Relaxed structures: RhNi2Pt2

In RhNi2Pt2, every Ni atom was replaced by Co or Pd. Each began in the structure of RhNi2Pt2, and the atoms and the lattice relaxed within its symmetry.

RhCo2Pt2 (C2/m), spin-polarized, relaxed in PBEsol (VASP):
{"group": "C2/m", "cell": {"a": 8.353, "b": 3.739, "c": 5.891, "beta": 134.66}, "sites": [["Co", "4i", 0.1051, 0.5, 0.8038], ["Pt", "4i", 0.202, 0, 0.6109], ["Rh", "2a", 0, 0, 0]]}

RhPd2Pt2 (C2/m), relaxed in PBEsol (VASP):
{"group": "C2/m", "cell": {"a": 8.642, "b": 3.869, "c": 6.116, "beta": 134.91}, "sites": [["Pd", "4i", 0.101, 0.5, 0.4015], ["Pt", "4i", 0.2033, 0, 0.8046], ["Rh", "2a", 0, 0, 0]]}

RhPd2Pt2 (C2/m), held on the lattice of RhNi2Pt2, relaxed in r2SCAN (VASP):
{"group": "C2/m", "cell": {"a": 8.335, "b": 3.783, "c": 5.875, "beta": 133.81}, "sites": [["Pd", "4i", 0.1013, 0.5, 0.8006], ["Pt", "4i", 0.203, 0, 0.6026], ["Rh", "2a", 0, 0, 0]]}

RhPd2Pt2 (C2/m), held on the lattice of RhNi2Pt2, relaxed in PBEsol (VASP):
{"group": "C2/m", "cell": {"a": 8.269, "b": 3.745, "c": 5.832, "beta": 133.96}, "sites": [["Pd", "4i", 0.1012, 0.5, 0.8006], ["Pt", "4i", 0.2028, 0, 0.6028], ["Rh", "2a", 0, 0, 0]]}
